Relaxed structures: PtAu4Cu5

Films of PtAu4Cu5 were cut with (110) or (101) faces. Each has the bulk's composition, and bare surfaces. Indices refer to the conventional cell of the ordered crystal (P4/mmm). On the tetragonal axes of the simpler crystal in which Pt and Au aren't told apart, (110) is of the type {110} and (101) is of the type {501}. The in-plane lattice was held at the bulk's, and all atoms relaxed.

PtAu4Cu5 (P4/mmm), relaxed in PBEsol:
{"group": "P4/mmm", "cell": {"a": 2.795, "c": 17.92}, "sites": [["Au", "2g", 0, 0, 0.1961], ["Au", "2g", 0, 0, 0.3986], ["Cu", "1d", 0.5, 0.5, 0.5], ["Cu", "2h", 0.5, 0.5, 0.0949], ["Cu", "2h", 0.5, 0.5, 0.2971], ["Pt", "1a", 0, 0, 0]]}

The (110) surface of PtAu4Cu5 (P4/mmm), 7.9 Å film, relaxed in r2SCAN:
40
Lattice="18.0265 0 0 0 3.9819 0 0 0 18.9274" pbc="T T F"
Au 3.534 1.991 6.444
Au 7.214 1.991 6.423
Au 10.812 1.991 6.423
Au 14.492 1.991 6.444
Cu 5.386 0 6.537
Cu 9.013 0 6.531
Cu 12.64 0 6.537
Cu 1.711 0 6.576
Cu 16.316 0 6.576
Pt 0 1.991 6.625
Cu 5.396 1.991 8.4
Cu 9.013 1.991 8.431
Cu 12.631 1.991 8.4
Pt 0 0 8.51
Au 3.598 0 8.465
Au 7.2 0 8.465
Au 10.826 0 8.465
Au 14.429 0 8.465
Cu 1.774 1.991 8.479
Cu 16.252 1.991 8.479
Cu 1.774 0 10.449
Cu 16.252 0 10.449
Pt 0 1.991 10.417
Cu 5.396 0 10.527
Cu 9.013 0 10.497
Cu 12.631 0 10.527
Au 3.598 1.991 10.462
Au 7.2 1.991 10.462
Au 10.826 1.991 10.462
Au 14.429 1.991 10.462
Pt 0 0 12.302
Cu 1.711 1.991 12.351
Cu 5.386 1.991 12.391
Cu 9.013 1.991 12.396
Cu 12.64 1.991 12.391
Cu 16.316 1.991 12.351
Au 3.534 0 12.484
Au 7.214 0 12.504
Au 10.812 0 12.504
Au 14.492 0 12.484

The (110) surface of PtAu4Cu5 (P4/mmm), 7.9 Å film, relaxed in PBEsol:
40
Lattice="17.9194 0 0 0 3.9522 0 0 0 18.9274" pbc="T T F"
Au 3.516 1.976 6.473
Au 7.166 1.976 6.458
Au 10.754 1.976 6.458
Au 14.403 1.976 6.473
Cu 1.707 0 6.588
Cu 5.352 0 6.556
Cu 8.96 0 6.556
Cu 12.568 0 6.556
Cu 16.213 0 6.588
Pt 0 1.976 6.636
Cu 5.36 1.976 8.421
Cu 8.96 1.976 8.441
Cu 12.559 1.976 8.421
Pt 0 0 8.511
Au 3.572 0 8.472
Au 7.156 0 8.473
Au 10.763 0 8.473
Au 14.348 0 8.472
Cu 1.764 1.976 8.486
Cu 16.155 1.976 8.486
Cu 1.764 0 10.442
Cu 16.155 0 10.442
Pt 0 1.976 10.416
Cu 5.36 0 10.507
Cu 8.96 0 10.486
Cu 12.559 0 10.507
Au 3.572 1.976 10.456
Au 7.156 1.976 10.455
Au 10.763 1.976 10.455
Au 14.348 1.976 10.456
Pt 0 0 12.292
Cu 1.707 1.976 12.34
Cu 16.213 1.976 12.34
Cu 5.352 1.976 12.371
Cu 8.96 1.976 12.371
Cu 12.568 1.976 12.371
Au 3.516 0 12.454
Au 7.166 0 12.469
Au 10.754 0 12.469
Au 14.403 0 12.454

The (101) surface of PtAu4Cu5 (P4/mmm), 11.0 Å film, relaxed in r2SCAN:
40
Lattice="18.2451 0 0 0 2.8156 0 0 0 23.5193" pbc="T T F"
Au 10.952 0 6.468
Cu 1.101 1.408 6.729
Au 14.617 0 7.024
Cu 5.137 1.408 7.234
Pt 17.449 0 7.674
Cu 9.091 1.408 7.693
Au 3.033 0 7.774
Cu 12.584 1.408 7.963
Au 6.977 0 8.404
Cu 15.663 1.408 8.974
Cu 0.904 1.408 9.159
Au 10.666 0 9.405
Cu 4.784 1.408 9.634
Au 13.622 0 10.013
Cu 8.475 1.408 10.204
Pt 17.311 0 10.432
Au 2.647 0 10.612
Au 6.46 0 11.306
Cu 11.761 1.408 11.372
Cu 15.359 1.408 11.588
Cu 0.72 1.408 11.931
Cu 4.319 1.408 12.147
Au 9.62 0 12.213
Au 13.433 0 12.908
Pt 17.014 0 13.087
Cu 7.605 1.408 13.315
Au 2.458 0 13.506
Cu 11.296 1.408 13.886
Au 5.414 0 14.114
Cu 15.176 1.408 14.36
Cu 0.417 1.408 14.545
Au 9.103 0 15.115
Cu 3.496 1.408 15.557
Au 13.047 0 15.745
Pt 16.876 0 15.845
Cu 6.989 1.408 15.826
Cu 10.943 1.408 16.285
Au 1.463 0 16.496
Cu 14.979 1.408 16.79
Au 5.128 0 17.052

The (101) surface of PtAu4Cu5 (P4/mmm), 11.0 Å film, relaxed in PBEsol:
40
Lattice="18.136 0 0 0 2.7947 0 0 0 23.5193" pbc="T T F"
Au 10.855 0 6.532
Cu 1.086 1.397 6.737
Au 14.523 0 7.072
Cu 5.088 1.397 7.246
Pt 17.328 0 7.687
Cu 8.994 1.397 7.735
Au 2.995 0 7.824
Cu 12.493 1.397 7.996
Au 6.895 0 8.462
Cu 15.566 1.397 9.002
Cu 0.902 1.397 9.157
Au 10.587 0 9.423
Cu 4.729 1.397 9.64
Au 13.534 0 10.02
Cu 8.414 1.397 10.234
Pt 17.219 0 10.437
Au 2.615 0 10.63
Au 6.403 0 11.312
Cu 11.698 1.397 11.369
Cu 15.269 1.397 11.578
Cu 0.715 1.397 11.941
Au 9.581 0 12.207
Cu 4.286 1.397 12.15
Au 13.369 0 12.889
Pt 16.901 0 13.083
Cu 7.57 1.397 13.285
Au 2.45 0 13.5
Cu 11.255 1.397 13.88
Au 5.397 0 14.096
Cu 15.082 1.397 14.362
Cu 0.418 1.397 14.517
Au 9.089 0 15.057
Cu 3.491 1.397 15.524
Au 12.988 0 15.696
Pt 16.792 0 15.833
Cu 6.989 1.397 15.785
Cu 10.896 1.397 16.273
Au 1.461 0 16.447
Cu 14.898 1.397 16.782
Au 5.129 0 16.987
